Relaxed structures: Y2Ni2Sn

In Y2Ni2Sn, every Y atom was replaced by Gd or Er. Each began in the structure of Y2Ni2Sn, and the atoms and the lattice relaxed within its symmetry.

Y2Ni2Sn (Immm), relaxed in PBEsol:
{"group": "Immm", "cell": {"a": 4.218, "b": 5.562, "c": 8.219}, "sites": [["Ni", "4g", 0, 0.2876, 0], ["Sn", "2b", 0, 0.5, 0.5], ["Y", "4i", 0, 0, 0.2969]]}

Gd2Ni2Sn (Immm), spin-polarized, relaxed in PBEsol:
{"group": "Immm", "cell": {"a": 4.243, "b": 5.574, "c": 8.258}, "sites": [["Gd", "4i", 0, 0, 0.2973], ["Ni", "4g", 0, 0.2862, 0], ["Sn", "2b", 0, 0.5, 0.5]]}

Er2Ni2Sn (Immm), held on the lattice of Y2Ni2Sn, spin-polarized, relaxed in PBEsol:
{"group": "Immm", "cell": {"a": 4.218, "b": 5.562, "c": 8.219}, "sites": [["Er", "4i", 0, 0, 0.2962], ["Ni", "4g", 0, 0.2862, 0], ["Sn", "2b", 0, 0.5, 0.5]]}
